Relaxed structures: Ba3TaTi2O9

In Ba3TaTi2O9, one O atom in 18 (next to 2 Ti) was replaced by N, F or As. All runs used one cell of 30 atoms, in which the atoms and the lattice relaxed.

N substituting for O (next to 2 Ti) in Ba3TaTi2O9 (P-3m1), 1 in 18, relaxed in PBE:
{"group": "C2/m", "cell": {"a": 9.989, "b": 5.733, "c": 14.105, "beta": 90.53}, "sites": [["Ba", "2a", 0, 0, 0], ["Ba", "2c", 0, 0, 0.5], ["Ba", "4i", 0.1673, 0.5, 0.1668], ["Ba", "4i", 0.1682, 0.5, 0.6663], ["N", "2b", 0, 0.5, 0], ["O", "2d", 0, 0.5, 0.5], ["O", "4e", 0.25, 0.25, 0], ["O", "4f", 0.25, 0.25, 0.5], ["O", "4i", 0.158, 0, 0.1702], ["O", "4i", 0.1696, 0, 0.6651], ["O", "8j", 0.0801, 0.2493, 0.3347], ["O", "8j", 0.0871, 0.2493, 0.8311], ["Ta", "4i", 0.0009, 0, 0.7501], ["Ti", "4i", 0.158, 0.5, 0.9259], ["Ti", "4i", 0.1664, 0.5, 0.4212]]}

F substituting for O (next to 2 Ti) in Ba3TaTi2O9 (P-3m1), 1 in 18, relaxed in PBE:
{"group": "C2/m", "cell": {"a": 10.017, "b": 5.734, "c": 14.109, "beta": 90.64}, "sites": [["Ba", "2a", 0, 0, 0], ["Ba", "2c", 0, 0, 0.5], ["Ba", "4i", 0.1638, 0.5, 0.1682], ["Ba", "4i", 0.1687, 0.5, 0.6617], ["F", "2b", 0, 0.5, 0], ["O", "2d", 0, 0.5, 0.5], ["O", "4e", 0.25, 0.25, 0], ["O", "4f", 0.25, 0.25, 0.5], ["O", "4i", 0.1619, 0, 0.166], ["O", "4i", 0.1682, 0, 0.6686], ["O", "8j", 0.0804, 0.2483, 0.3324], ["O", "8j", 0.0861, 0.251, 0.8343], ["Ta", "4i", 0.0054, 0, 0.7483], ["Ti", "4i", 0.1649, 0.5, 0.4213], ["Ti", "4i", 0.1828, 0.5, 0.9127]]}

As substituting for O (next to 2 Ti) in Ba3TaTi2O9 (P-3m1), 1 in 18, relaxed in PBE:
30
Lattice="5.8708 0.0297 0.0662 -2.9098 5.031 0.0138 0.1608 0.1321 14.3738" pbc="T T T"
Ba 0.005 3.297 1.015
O 4.229 0.758 1.052
O 2.776 3.33 1.061
O 1.267 0.762 1.176
Ti 2.866 1.45 2.337
O 3.002 0.065 3.542
Ba 0.041 0.069 3.609
O 1.474 2.561 3.733
As 4.415 2.622 3.665
Ti 0.354 3.408 4.887
O 1.712 4.43 6.098
O 0.241 1.867 6.217
O -1.283 4.415 6.205
Ba 3.065 1.761 6.253
Ta 0.184 0.124 7.263
O 1.566 0.951 8.528
O 4.522 0.983 8.503
Ba 0.153 3.48 8.495
O 3.055 3.515 8.492
Ti 3.07 1.789 9.732
O 3.045 0.122 10.813
Ba 5.983 0.131 10.843
O 1.585 2.638 10.824
O 4.526 2.654 10.856
Ti 0.136 3.446 11.898
O 0.105 1.779 13.139
Ba 3.037 1.777 13.132
O 1.61 4.326 13.115
O -1.362 4.319 13.163
Ta 3.03 5.097 14.37
